Crystal record: LaCuGa2Al (I-4m2)

LaCuGa2Al was modelled from LaAgGa2Al (I-4m2) by replacing Ag by Cu.

The DFT code relaxed the cell in r2SCAN, with the DFT code's soft PAW datasets, plane waves to 500 eV, Gaussian smearing of 0.1 eV. A copy was also relaxed with the hybrid HSE06.

Computing times, on virtual CPUs of a shared Intel Xeon server
Method | k-points | One run
r2SCAN | 8×8×8 | 74 s on 1 CPU
HSE06 | 7×7×7 | 68 s on 4 CPUs
One run is the wall time to compute the 5-atom cell from scratch, at fixed geometry with those k-points, plus any analysis of its bands, orbitals and charges, which differs between methods.

The plasma energy is the unscreened one, from the bands' slopes on the Fermi surface, which was sampled on a fine grid of its own, and not on the k-mesh. It is not the plasmon's energy, which is shifted by transitions between bands. Among metals that have been measured, Drude fits to optical data mostly come within 10% of such values for simple and noble metals. They are up to about 40% lower for transition metals and their compounds, and lower still for strongly correlated ones. The mean over directions is a root mean square. The resistivity is only the part that phonons cause in a perfect, ordered crystal, by the Boltzmann equation with harmonic phonons and no thermal expansion. In tests, half of 74 compounds measured 1.1 to 2 times r2SCAN's value, or 1.2 to 2.1 times PBEsol's, in part from their defects. A quarter measured more, carbides often several times as much, and a few about a third less than was computed. The mean over directions is the inverse of the mean conductivity, and is near a polycrystal's value. HSE06 tends to make a metal's bands too wide and its moments too large, so a GGA is often nearer to measurement.

data_LaCuGa2Al
_symmetry_space_group_name_H-M 'I-4m2'
_symmetry_Int_Tables_number 119
_cell_length_a 4.221
_cell_length_b 4.221
_cell_length_c 10.753
_cell_angle_alpha 90
_cell_angle_beta 90
_cell_angle_gamma 90
loop_
_atom_site_label
_atom_site_fract_x
_atom_site_fract_y
_atom_site_fract_z
Al1 0.5 0 0.25
Ga1 0 0 0.382
Cu1 0 0.5 0.25
La1 0 0 0

At 0 K, r2SCAN finds no imaginary vibration in a supercell of 135 atoms.

Formation energy (eV/atom): r2SCAN gives −0.583, HSE06 gives −0.601
Volume per atom (Å³): r2SCAN gives 19.16, HSE06 gives 19.39
Resistivity from phonons at 300 K (mean over directions), in μΩ cm: r2SCAN gives 19.4
Drude plasma energy (mean over directions), in eV: r2SCAN gives 4.29

It has no band gap in r2SCAN. It has none in HSE06 either.